Relaxed structures: K4AuCuAs2

One point defect at a time was put into K4AuCuAs2: K vacancy; Cu vacancy; Cu interstitial. The perfect cell has 32 atoms. Its lattice was held, and the atoms relaxed.

A neutral K vacancy in K4AuCuAs2 (C2/m), 32-atom cell, relaxed in r2SCAN:
31
Lattice="-7.5077 0 -5.9433 7.7683 0 -5.9791 -0.1303 -9.982 5.9612" pbc="T T T"
K 3.033 -1.7 -7.686
As 1.999 -4.931 -7.372
K -1.055 -3.195 -7.232
Cu 3.875 -4.948 -6.002
Cu 0.209 -9.953 -5.908
As -1.938 -5.051 -4.574
K 1.199 -6.669 -4.46
K -6.499 -3.237 -4.451
K 5.033 -1.743 -4.461
K -2.595 -8.321 -4.433
K 1.195 -3.205 -4.445
Au 0.128 -9.956 -3.026
Au -3.844 -5.068 -2.982
Au 3.822 -4.924 -2.966
K -1.209 -3.17 -1.802
K 6.486 -6.642 -1.599
As -1.789 -9.926 -1.475
K 2.78 -8.225 -1.537
K -1.153 -6.628 -1.452
K -4.845 -8.214 -1.446
As 1.863 -4.95 -1.406
As 5.867 -9.926 -1.315
K 2.919 -1.726 -1.262
Cu 0.098 -9.959 -0.107
Cu 3.725 -5.052 -0.022
As 1.877 -9.97 1.383
As -5.697 -9.917 1.423
As -2.071 -5.085 1.394
K -2.593 -8.963 1.539
K 1.02 -6.705 1.505
Au 0.08 -9.97 3.11

A neutral K vacancy in K4AuCuAs2 (C2/m), 32-atom cell, relaxed in PBEsol:
31
Lattice="-7.456 0 -5.8842 7.6992 0 -5.9 -0.1216 -9.9314 5.8921" pbc="T T T"
K 2.997 -1.696 -7.595
As 1.956 -4.9 -7.287
K -1.06 -3.165 -7.133
Cu 3.836 -4.92 -5.932
Cu 0.2 -9.908 -5.842
As -1.911 -5.029 -4.522
K -2.578 -8.272 -4.389
K 1.184 -6.641 -4.41
K -6.466 -3.217 -4.41
K 1.207 -3.185 -4.393
K 4.992 -1.745 -4.406
Au 0.121 -9.909 -2.991
Au -3.819 -5.04 -2.954
Au 3.79 -4.902 -2.923
K -1.204 -3.145 -1.788
K 6.43 -6.615 -1.57
As -1.794 -9.876 -1.459
K 2.753 -8.173 -1.517
K -4.81 -8.161 -1.428
K -1.149 -6.604 -1.435
As 1.832 -4.923 -1.385
As 5.803 -9.877 -1.294
K 2.892 -1.726 -1.236
Cu 0.098 -9.904 -0.109
Cu 3.695 -5.031 -0.014
As -5.635 -9.864 1.399
As 1.877 -9.923 1.367
As -2.04 -5.066 1.372
K -2.569 -8.911 1.519
K 1.018 -6.681 1.485
Au 0.086 -9.919 3.077

A neutral Cu vacancy in K4AuCuAs2 (C2/m), 32-atom cell, relaxed in r2SCAN:
{"group": "C2/m", "cell": {"a": 11.925, "b": 19.964, "c": 9.575, "beta": 127.11}, "sites": [["As", "4i", 0.0022, 0, 0.7406], ["As", "4i", 0.0068, 0.5, 0.2496], ["As", "8j", 0.2421, 0.2473, 0.251], ["Au", "4h", 0, 0.2529, 0.5], ["Au", "4i", 0.2468, 0.5, 0.0128], ["Cu", "2b", 0, 0.5, 0], ["Cu", "4f", 0.25, 0.25, 0.5], ["K", "8j", 0.0523, 0.3349, 0.8523], ["K", "8j", 0.0547, 0.1645, 0.8489], ["K", "8j", 0.2001, 0.0874, 0.6428], ["K", "8j", 0.2042, 0.4171, 0.6576]]}

A neutral Cu vacancy in K4AuCuAs2 (C2/m), 32-atom cell, relaxed in PBEsol:
{"group": "C2/m", "cell": {"a": 11.787, "b": 19.863, "c": 9.498, "beta": 127.1}, "sites": [["As", "4i", 0.0015, 0, 0.7381], ["As", "4i", 0.0078, 0.5, 0.2516], ["As", "8j", 0.2411, 0.2472, 0.2491], ["Au", "4h", 0, 0.253, 0.5], ["Au", "4i", 0.2463, 0.5, 0.0132], ["Cu", "2b", 0, 0.5, 0], ["Cu", "4f", 0.25, 0.25, 0.5], ["K", "8j", 0.0518, 0.3353, 0.852], ["K", "8j", 0.0543, 0.1641, 0.8485], ["K", "8j", 0.2002, 0.0878, 0.6427], ["K", "8j", 0.2042, 0.4166, 0.6576]]}

A neutral Cu interstitial in K4AuCuAs2 (C2/m), 32-atom cell, relaxed in r2SCAN:
{"group": "C2/m", "cell": {"a": 11.925, "b": 19.964, "c": 9.575, "beta": 127.11}, "sites": [["As", "4i", 0.0083, 0.5, 0.7641], ["As", "4i", 0.019, 0, 0.2704], ["As", "8j", 0.2414, 0.2451, 0.2506], ["Au", "4h", 0, 0.2531, 0.5], ["Au", "4i", 0.2339, 0, 0.9959], ["Cu", "2a", 0, 0, 0], ["Cu", "2b", 0, 0.5, 0], ["Cu", "2c", 0, 0, 0.5], ["Cu", "4f", 0.25, 0.25, 0.5], ["K", "8j", 0.0471, 0.1609, 0.8422], ["K", "8j", 0.0628, 0.3311, 0.857], ["K", "8j", 0.1934, 0.4163, 0.6427], ["K", "8j", 0.233, 0.0936, 0.6743]]}

A neutral Cu interstitial in K4AuCuAs2 (C2/m), 32-atom cell, relaxed in PBEsol:
{"group": "C2/m", "cell": {"a": 11.787, "b": 19.863, "c": 9.498, "beta": 127.1}, "sites": [["As", "4i", 0.0059, 0.5, 0.7609], ["As", "4i", 0.019, 0, 0.2696], ["As", "8j", 0.2405, 0.2451, 0.2488], ["Au", "4h", 0, 0.253, 0.5], ["Au", "4i", 0.2355, 0, 0.9966], ["Cu", "2a", 0, 0, 0], ["Cu", "2b", 0, 0.5, 0], ["Cu", "2c", 0, 0, 0.5], ["Cu", "4f", 0.25, 0.25, 0.5], ["K", "8j", 0.0466, 0.1607, 0.842], ["K", "8j", 0.0627, 0.3315, 0.8569], ["K", "8j", 0.1938, 0.4158, 0.6434], ["K", "8j", 0.2326, 0.0942, 0.6741]]}
